Relaxed structures: MgAu2AgAl2

Films of MgAu2AgAl2 with (10-10) faces were cut to different thicknesses. Each has the bulk's composition, and bare surfaces. The in-plane lattice was held at the bulk's, and all atoms relaxed.

The (10-10) surface of MgAu2AgAl2 (P-3m1), 3.9 Å film, relaxed in r2SCAN (VASP):
6
Lattice="4.4919 0 0 0 5.7496 0 0 0 15.587" pbc="T T F"
Au 0 0.898 6.429
Al 0 3.94 6.804
Mg 2.246 0 7.793
Ag 2.246 2.875 7.793
Al 0 1.809 8.783
Au 0 4.852 9.158

The (10-10) surface of MgAu2AgAl2 (P-3m1), 3.9 Å film, relaxed in PBEsol (VASP):
6
Lattice="4.4807 0 0 0 5.708 0 0 0 15.587" pbc="T T F"
Au 0 0.956 6.463
Al 0 3.91 6.754
Mg 2.24 0 7.793
Ag 2.24 2.854 7.793
Al 0 1.798 8.833
Au 0 4.752 9.124

The (10-10) surface of MgAu2AgAl2 (P-3m1), 7.8 Å film, relaxed in r2SCAN (VASP):
12
Lattice="4.4919 0 0 0 5.7496 0 0 0 19.4674" pbc="T T F"
Au 0 0.796 6.707
Al 0 3.879 6.783
Ag 2.246 2.558 7.027
Mg 2.246 5.384 7.696
Al 0 1.973 8.991
Au 0 4.548 9.476
Au 2.246 1.201 9.992
Al 2.246 3.776 10.476
Mg 0 0.366 11.772
Ag 0 3.191 12.44
Al 2.246 1.871 12.684
Au 2.246 4.953 12.761

The (10-10) surface of MgAu2AgAl2 (P-3m1), 7.8 Å film, relaxed in PBEsol (VASP):
12
Lattice="4.4807 0 0 0 5.708 0 0 0 19.4674" pbc="T T F"
Au 0 0.831 6.735
Al 0 3.832 6.777
Ag 2.24 2.537 7.148
Mg 2.24 5.355 7.657
Al 0 1.968 9.053
Au 0 4.582 9.463
Au 2.24 1.126 10.004
Al 2.24 3.74 10.414
Mg 0 0.353 11.811
Ag 0 3.171 12.32
Al 2.24 1.876 12.69
Au 2.24 4.876 12.732

The (10-10) surface of MgAu2AgAl2 (P-3m1), 15.5 Å film, relaxed in r2SCAN (VASP):
24
Lattice="4.4919 0 0 0 5.7496 0 0 0 27.2283" pbc="T T F"
Al 0 4.127 6.539
Au 0 1.118 6.599
Ag 2.246 2.931 7.426
Mg 2.246 0.007 7.698
Al 0 1.788 9.027
Au 0 4.411 9.165
Au 2.246 1.357 10.305
Al 2.246 4.063 10.359
Mg 0 0.007 11.654
Ag 0 2.87 11.716
Al 2.246 1.633 12.938
Au 2.246 4.429 12.973
Au 0 1.32 14.256
Al 0 4.117 14.29
Ag 2.246 2.88 15.512
Mg 2.246 5.743 15.574
Al 0 1.687 16.87
Au 0 4.393 16.923
Au 2.246 1.339 18.063
Al 2.246 3.961 18.202
Mg 0 5.742 19.531
Ag 0 2.818 19.802
Au 2.246 4.631 20.63
Al 2.246 1.623 20.689

The (10-10) surface of MgAu2AgAl2 (P-3m1), 15.5 Å film, relaxed in PBEsol (VASP):
24
Lattice="4.4807 0 0 0 5.708 0 0 0 27.2283" pbc="T T F"
Al 0 3.997 6.539
Au 0 1.134 6.61
Ag 2.24 2.869 7.566
Mg 2.24 5.691 7.648
Al 0 1.731 9.053
Au 0 4.394 9.151
Au 2.24 1.313 10.331
Al 2.24 4.027 10.352
Mg 0 0 11.667
Ag 0 2.849 11.699
Al 2.24 1.644 12.947
Au 2.24 4.395 12.968
Au 0 1.313 14.26
Al 0 4.064 14.282
Ag 2.24 2.859 15.529
Mg 2.24 0 15.561
Al 0 1.681 16.877
Au 0 4.395 16.897
Au 2.24 1.314 18.077
Al 2.24 3.977 18.176
Mg 0 0.017 19.58
Ag 0 2.838 19.663
Au 2.24 4.574 20.619
Al 2.24 1.711 20.689
